Relaxed structures: Sc7InN8

Shear strain was applied to Sc7InN8 between [0001] and [1-100]. The strain is the decrease of the right angle between them, in hundredths of a radian. Indices refer to the conventional cell of the ordered crystal (R-3m). On the cubic axes of the simpler crystal in which Sc and In aren't told apart, [0001] is of the type <111> and [1-100] is of the type <211>. Only the atoms relaxed in the strained cells.

Sc7InN8 (R-3m), +1.12% shear strain between [0001] and [1-100], relaxed in PBE (VASP):
{"group": "C2/m", "cell": {"a": 5.572, "b": 3.217, "c": 20.982, "beta": 94.44}, "sites": [["In", "2a", 0, 0, 0], ["N", "4i", 0.061, 0.5, 0.6865], ["N", "4i", 0.065, 0, 0.1891], ["N", "4i", 0.187, 0, 0.5622], ["N", "4i", 0.1914, 0.5, 0.0667], ["Sc", "2d", 0, 0.5, 0.5], ["Sc", "4i", 0.1221, 0.5, 0.8733], ["Sc", "4i", 0.126, 0, 0.3757], ["Sc", "4i", 0.248, 0, 0.7487]]}

Sc7InN8 (R-3m), +2.25% shear strain between [0001] and [1-100], relaxed in PBE (VASP):
{"group": "C2/m", "cell": {"a": 5.573, "b": 3.217, "c": 20.962, "beta": 93.79}, "sites": [["In", "2a", 0, 0, 0], ["N", "4i", 0.0596, 0.5, 0.6865], ["N", "4i", 0.0673, 0, 0.1892], ["N", "4i", 0.1865, 0, 0.5622], ["N", "4i", 0.1942, 0.5, 0.0668], ["Sc", "2d", 0, 0.5, 0.5], ["Sc", "4i", 0.1193, 0.5, 0.8733], ["Sc", "4i", 0.127, 0, 0.3757], ["Sc", "4i", 0.246, 0, 0.7486]]}

Sc7InN8 (R-3m), +3.38% shear strain between [0001] and [1-100], relaxed in PBE (VASP):
{"group": "C2/m", "cell": {"a": 5.573, "b": 3.217, "c": 20.943, "beta": 93.15}, "sites": [["In", "2a", 0, 0, 0], ["N", "4i", 0.0583, 0.5, 0.6864], ["N", "4i", 0.0694, 0, 0.1892], ["N", "4i", 0.1861, 0, 0.5621], ["N", "4i", 0.197, 0.5, 0.0669], ["Sc", "2d", 0, 0.5, 0.5], ["Sc", "4i", 0.1167, 0.5, 0.8732], ["Sc", "4i", 0.1278, 0, 0.3757], ["Sc", "4i", 0.2443, 0, 0.7486]]}
